Relaxed structures: CdGa2Se4

One point defect at a time was put into CdGa2Se4: Ga vacancy (site 1 of 2); Cd vacancy. The perfect cell has 35 atoms. Its lattice was held, and the atoms relaxed.

A neutral Ga vacancy (site 1 of 2) in CdGa2Se4 (I-4), 35-atom cell, spin-polarized, relaxed in PBEsol (GPAW):
{"group": "C2", "cell": {"a": 18.1, "b": 10.829, "c": 12.799, "beta": 135.0}, "sites": [["Cd", "2b", 0, 0.5974, 0.5], ["Cd", "4c", 0.1029, 0.1167, 0.3003], ["Cd", "4c", 0.197, 0.5891, 0.1041], ["Ga", "2b", 0, 0.0993, 0.5], ["Ga", "4c", 0.1014, 0.5937, 0.2985], ["Ga", "4c", 0.1035, 0.3476, 0.797], ["Ga", "4c", 0.1872, 0.8548, 0.5813], ["Ga", "4c", 0.1991, 0.1101, 0.1096], ["Se", "4c", 0.035, 0.9825, 0.9474], ["Se", "4c", 0.0391, 0.45, 0.8858], ["Se", "4c", 0.0393, 0.7346, 0.3732], ["Se", "4c", 0.0543, 0.2411, 0.4187], ["Se", "4c", 0.1129, 0.7265, 0.1611], ["Se", "4c", 0.1351, 0.9583, 0.6896], ["Se", "4c", 0.1544, 0.2602, 0.1963], ["Se", "4c", 0.1675, 0.4593, 0.7075], ["Se", "4c", 0.2453, 0.4629, 0.5038], ["Se", "4c", 0.2491, 0.7274, 0.9922]]}

A neutral Cd vacancy in CdGa2Se4 (I-4), 35-atom cell, spin-polarized, relaxed in PBEsol (GPAW):
{"group": "I-4", "cell": {"a": 12.799, "c": 10.829}, "sites": [["Cd", "8g", 0.0989, 0.7, 0.5009], ["Ga", "2b", 0, 0, 0.5], ["Ga", "2c", 0, 0.5, 0.25], ["Ga", "8g", 0.0972, 0.1961, 0.757], ["Ga", "8g", 0.1015, 0.7019, 0.001], ["Se", "8g", 0.0368, 0.3554, 0.861], ["Se", "8g", 0.0487, 0.8556, 0.1133], ["Se", "8g", 0.0566, 0.8629, 0.6415], ["Se", "8g", 0.0621, 0.3442, 0.3576], ["Se", "8g", 0.2423, 0.7504, 0.8579]]}
